Relaxed structures: ZnIn2Se4

The amount of Hf in strained ZnIn2Se4 was varied, by putting it in place of one In atom (site 1 of 2) in cells of 35 and 14 atoms. In each cell the atoms and the lattice normal to the strained plane relaxed.

ZnIn2Se4 (I-4), under -1% of biaxial strain in the (001) plane, relaxed in PBE:
{"group": "I-4", "cell": {"a": 5.751, "c": 11.882}, "sites": [["In", "2b", 0, 0, 0.5], ["In", "2d", 0, 0.5, 0.75], ["Se", "8g", 0.2163, 0.2626, 0.1305], ["Zn", "2a", 0, 0, 0]]}

Hf substituting for In (site 1 of 2) in ZnIn2Se4 (I-4), under -1% of biaxial strain in the (001) plane, 10% Hf, spin-polarized, relaxed in PBE:
{"group": "I-4", "cell": {"a": 12.86, "c": 12.014}, "sites": [["Hf", "2b", 0, 0, 0.5], ["In", "2d", 0, 0.5, 0.75], ["In", "8g", 0.0984, 0.7966, 0.2481], ["In", "8g", 0.0998, 0.2996, 0.9985], ["Se", "8g", 0.0395, 0.635, 0.3704], ["Se", "8g", 0.0417, 0.1555, 0.6237], ["Se", "8g", 0.0622, 0.662, 0.869], ["Se", "8g", 0.0624, 0.1393, 0.1287], ["Se", "8g", 0.2376, 0.7617, 0.6301], ["Zn", "2a", 0, 0, 0], ["Zn", "8g", 0.1001, 0.3041, 0.4969]]}

Hf substituting for In (site 1 of 2) in ZnIn2Se4 (I-4), under -1% of biaxial strain in the (001) plane, 25% Hf, relaxed in PBE:
14
Lattice="2.8757 2.8757 -6.1092 2.8757 2.8757 6.1092 5.7514 -5.7514 0" pbc="T T T"
In 5.751 0 -6.108
Se 7.264 -1.305 -1.475
Se 4.239 1.305 -1.475
Hf 2.876 2.876 -0.001
Zn 5.751 0 0.112
Se 7.064 -4.248 1.48
Se 4.438 4.248 1.48
Se 4.554 -1.583 1.582
Se 6.949 1.583 1.582
In 2.946 -0.015 3.05
In 8.557 0.015 3.05
Se 7.063 -1.653 4.524
Se 4.439 1.653 4.524
Zn 2.876 2.876 6.001
